Relaxed structures: Ti2TaMo2

One point defect at a time was put into Ti2TaMo2: Ti vacancy; Ta-on-Ti antisite; Mo-on-Ta antisite. The perfect cell has 35 atoms. Its lattice was held, and the atoms relaxed.

Ti2TaMo2 (R-3m), relaxed in PBEsol:
{"group": "R-3m", "cell": {"a": 4.467, "c": 13.865}, "sites": [["Mo", "6c", 0, 0, 0.4063], ["Ta", "3a", 0, 0, 0], ["Ti", "6c", 0, 0, 0.2094]]}

Ti2TaMo2 (R-3m), relaxed in r2SCAN+rVV10:
{"group": "R-3m", "cell": {"a": 4.495, "c": 13.95}, "sites": [["Mo", "6c", 0, 0, 0.4069], ["Ta", "3a", 0, 0, 0], ["Ti", "6c", 0, 0, 0.2103]]}

A neutral Ti vacancy in Ti2TaMo2 (R-3m), 35-atom cell, relaxed in r2SCAN:
{"group": "R3", "cell": {"a": 11.925, "c": 13.995}, "sites": [["Mo", "3a", 0, 0, 0.4064], ["Mo", "3a", 0, 0, 0.5927], ["Mo", "9b", 0.0472, 0.2342, 0.2568], ["Mo", "9b", 0.0479, 0.2406, 0.071], ["Mo", "9b", 0.1414, 0.7143, 0.4076], ["Mo", "9b", 0.1429, 0.7138, 0.5939], ["Ta", "3a", 0, 0, 0.9977], ["Ta", "9b", 0.0496, 0.2397, 0.6665], ["Ta", "9b", 0.1421, 0.7151, 0.003], ["Ti", "3a", 0, 0, 0.7884], ["Ti", "9b", 0.0478, 0.2364, 0.4563], ["Ti", "9b", 0.0483, 0.2399, 0.8762], ["Ti", "9b", 0.1426, 0.7177, 0.2118], ["Ti", "9b", 0.1519, 0.7117, 0.7921]]}

A neutral Ti vacancy in Ti2TaMo2 (R-3m), 35-atom cell, relaxed in PBEsol:
{"group": "R3", "cell": {"a": 11.818, "c": 13.865}, "sites": [["Mo", "3a", 0, 0, 0.4061], ["Mo", "3a", 0, 0, 0.5947], ["Mo", "9b", 0.047, 0.8093, 0.0723], ["Mo", "9b", 0.0477, 0.8081, 0.2596], ["Mo", "9b", 0.1405, 0.4259, 0.5964], ["Mo", "9b", 0.1462, 0.4323, 0.4095], ["Ta", "3a", 0, 0, 0.0017], ["Ta", "9b", 0.0482, 0.8089, 0.6639], ["Ta", "9b", 0.1434, 0.4273, 0.0002], ["Ti", "3a", 0, 0, 0.2102], ["Ti", "9b", 0.0448, 0.8187, 0.8735], ["Ti", "9b", 0.0504, 0.8092, 0.4563], ["Ti", "9b", 0.1419, 0.4271, 0.7915], ["Ti", "9b", 0.1443, 0.4302, 0.2092]]}

A neutral Ti vacancy in Ti2TaMo2 (R-3m), 35-atom cell, relaxed in r2SCAN+rVV10:
{"group": "R3", "cell": {"a": 11.894, "c": 13.95}, "sites": [["Mo", "3a", 0, 0, 0.406], ["Mo", "3a", 0, 0, 0.5926], ["Mo", "9b", 0.0471, 0.2338, 0.2568], ["Mo", "9b", 0.0479, 0.2406, 0.0709], ["Mo", "9b", 0.1414, 0.7143, 0.4076], ["Mo", "9b", 0.1429, 0.7139, 0.5939], ["Ta", "3a", 0, 0, 0.9978], ["Ta", "9b", 0.0497, 0.2398, 0.6665], ["Ta", "9b", 0.1421, 0.7151, 0.003], ["Ti", "3a", 0, 0, 0.7885], ["Ti", "9b", 0.0478, 0.2365, 0.4565], ["Ti", "9b", 0.0483, 0.2399, 0.8761], ["Ti", "9b", 0.1427, 0.7177, 0.2117], ["Ti", "9b", 0.1521, 0.7116, 0.7924]]}

A neutral Ta-on-Ti antisite in Ti2TaMo2 (R-3m), 35-atom cell, relaxed in r2SCAN:
{"group": "R3", "cell": {"a": 11.925, "c": 13.995}, "sites": [["Mo", "3a", 0, 0, 0.4063], ["Mo", "3a", 0, 0, 0.593], ["Mo", "9b", 0.0477, 0.2381, 0.2605], ["Mo", "9b", 0.0479, 0.239, 0.0728], ["Mo", "9b", 0.1427, 0.7143, 0.5932], ["Mo", "9b", 0.1429, 0.7142, 0.4068], ["Ta", "3a", 0, 0, 0.2081], ["Ta", "3a", 0, 0, 0.9999], ["Ta", "9b", 0.0472, 0.2382, 0.6667], ["Ta", "9b", 0.1421, 0.7148, 0.0003], ["Ti", "3a", 0, 0, 0.7893], ["Ti", "9b", 0.0473, 0.2377, 0.877], ["Ti", "9b", 0.0478, 0.2383, 0.4567], ["Ti", "9b", 0.1425, 0.7137, 0.2106], ["Ti", "9b", 0.1426, 0.7148, 0.7899]]}

A neutral Ta-on-Ti antisite in Ti2TaMo2 (R-3m), 35-atom cell, relaxed in PBEsol:
{"group": "R3", "cell": {"a": 11.818, "c": 13.865}, "sites": [["Mo", "3a", 0, 0, 0.4063], ["Mo", "3a", 0, 0, 0.5941], ["Mo", "9b", 0.0474, 0.8095, 0.2605], ["Mo", "9b", 0.0477, 0.8095, 0.0729], ["Mo", "9b", 0.1422, 0.4277, 0.5944], ["Mo", "9b", 0.1428, 0.4282, 0.4056], ["Ta", "3a", 0, 0, 0.0004], ["Ta", "3a", 0, 0, 0.7928], ["Ta", "9b", 0.0482, 0.8088, 0.6663], ["Ta", "9b", 0.1426, 0.4286, 0], ["Ti", "3a", 0, 0, 0.2096], ["Ti", "9b", 0.0471, 0.8093, 0.4571], ["Ti", "9b", 0.0482, 0.8093, 0.8758], ["Ti", "9b", 0.1429, 0.429, 0.7907], ["Ti", "9b", 0.1429, 0.4283, 0.209]]}

A neutral Ta-on-Ti antisite in Ti2TaMo2 (R-3m), 35-atom cell, relaxed in r2SCAN+rVV10:
{"group": "R3", "cell": {"a": 11.894, "c": 13.95}, "sites": [["Mo", "3a", 0, 0, 0.4063], ["Mo", "3a", 0, 0, 0.593], ["Mo", "9b", 0.0478, 0.2381, 0.2606], ["Mo", "9b", 0.0479, 0.239, 0.0728], ["Mo", "9b", 0.1428, 0.7143, 0.5932], ["Mo", "9b", 0.1429, 0.7142, 0.4068], ["Ta", "3a", 0, 0, 0.2079], ["Ta", "3a", 0, 0, 0.9999], ["Ta", "9b", 0.0472, 0.2382, 0.6667], ["Ta", "9b", 0.1421, 0.7149, 0.0003], ["Ti", "3a", 0, 0, 0.7893], ["Ti", "9b", 0.0473, 0.2377, 0.8769], ["Ti", "9b", 0.0478, 0.2383, 0.4568], ["Ti", "9b", 0.1425, 0.7137, 0.2105], ["Ti", "9b", 0.1426, 0.7149, 0.7901]]}

A neutral Mo-on-Ta antisite in Ti2TaMo2 (R-3m), 35-atom cell, relaxed in r2SCAN:
{"group": "R-3", "cell": {"a": 11.925, "c": 13.995}, "sites": [["Mo", "3a", 0, 0, 0], ["Mo", "6c", 0, 0, 0.4062], ["Mo", "18f", 0.0472, 0.236, 0.0721], ["Mo", "18f", 0.0475, 0.2381, 0.2591], ["Ta", "18f", 0.048, 0.2382, 0.6668], ["Ti", "6c", 0, 0, 0.2079], ["Ti", "18f", 0.0475, 0.2385, 0.8769], ["Ti", "18f", 0.0476, 0.2379, 0.4562]]}

A neutral Mo-on-Ta antisite in Ti2TaMo2 (R-3m), 35-atom cell, relaxed in PBEsol:
{"group": "R-3", "cell": {"a": 11.818, "c": 13.865}, "sites": [["Mo", "3a", 0, 0, 0], ["Mo", "6c", 0, 0, 0.4057], ["Mo", "18f", 0.0472, 0.8113, 0.0716], ["Mo", "18f", 0.0475, 0.8094, 0.2598], ["Ta", "18f", 0.0479, 0.8097, 0.6668], ["Ti", "6c", 0, 0, 0.2068], ["Ti", "18f", 0.0476, 0.8093, 0.8759], ["Ti", "18f", 0.0476, 0.8097, 0.4573]]}

A neutral Mo-on-Ta antisite in Ti2TaMo2 (R-3m), 35-atom cell, relaxed in r2SCAN+rVV10:
{"group": "R-3", "cell": {"a": 11.894, "c": 13.95}, "sites": [["Mo", "3a", 0, 0, 0], ["Mo", "6c", 0, 0, 0.4062], ["Mo", "18f", 0.0473, 0.236, 0.0721], ["Mo", "18f", 0.0475, 0.2381, 0.2591], ["Ta", "18f", 0.0479, 0.2382, 0.6668], ["Ti", "6c", 0, 0, 0.2077], ["Ti", "18f", 0.0475, 0.2384, 0.8768], ["Ti", "18f", 0.0476, 0.2379, 0.4563]]}
